Computed properties of RbSi2N2I3 (Pmmn)

This crystal was built from CsC2N2I3 (Pmmn) by replacing Cs by Rb, then replacing C by Si.

We optimised the atoms and lattice with plane-wave PBEsol in our DFT code, keeping the symmetry. We then ran HLE17 (VASP) on the result.

Computing times, on virtual CPUs of a shared AMD EPYC server
Method | k-points | One run
PBEsol (our DFT code) | 5×2×8 | 1.9 min on 1 CPU
r2SCAN (VASP) | 5×2×8 | not given
HLE17 (VASP) | 5×2×8 | not given
HSE03 (our DFT code) | 3×1×4 | 79 s on 2 CPUs
HSE06 (VASP) | 3×1×4 | not given
One run is the wall time to compute the 16-atom cell from scratch, at fixed geometry with those k-points, plus any analysis of its bands, orbitals and charges, which differs between methods.

An atom moved by 2.1 Å as the cell relaxed, so its bonds may not be those that it was built with. The cell's proportions changed by 65% as it relaxed. A machine-learned potential finds that this structure, once disturbed, distorts and gains at least 244 meV per atom. The formation energy's elemental references include the I2 molecule. HLE17 is the meta-GGA TPSS with its exchange raised by a quarter and its correlation halved, for band gaps. The density of states is a broadened average over interpolated bands, and can be 20% or more from the value at the Fermi level itself.

The crystal is orthorhombic (Pmmn). Its primitive cell in extended XYZ format, in Å:
16
Lattice="6.3377 0 0 0 19.1646 0 0 0 3.2014" pbc="T T T"
Si 0 15.725 1.566
Si 3.169 13.022 1.635
Si 0 3.439 1.566
Si 3.169 6.143 1.635
N 0 16.334 3.168
N 3.169 12.413 0.033
N 0 2.831 3.168
N 3.169 6.751 0.033
I 0 9.582 2.937
I 3.169 0 0.264
I 0 5.981 1.639
I 3.169 3.601 1.563
I 0 13.184 1.639
I 3.169 15.563 1.563
Rb 0 0 1.857
Rb 3.169 9.582 1.345

Property | PBEsol | HLE17
Formation energy (eV/atom) | −0.333 | n/a
Volume per atom (Å³) | 24.30 | n/a
Density of states within 0.4 eV of E_F (states/eV per atom) | 0.27 | 0.23
Highest phonon at Γ (cm⁻¹) | 927 | n/a

It has no band gap in PBEsol. With 6×3×10 k-points in place of 5×2×8, PBEsol gives a density of states within 0.4 eV of E_F of 0.30 states/eV per atom. The machine-learned potential MACE-MPA-0 has no result, as it relaxes the parent to another structure.

At 0 K, PBEsol finds it unstable, with imaginary vibration at the zone centre (down to 125i cm⁻¹).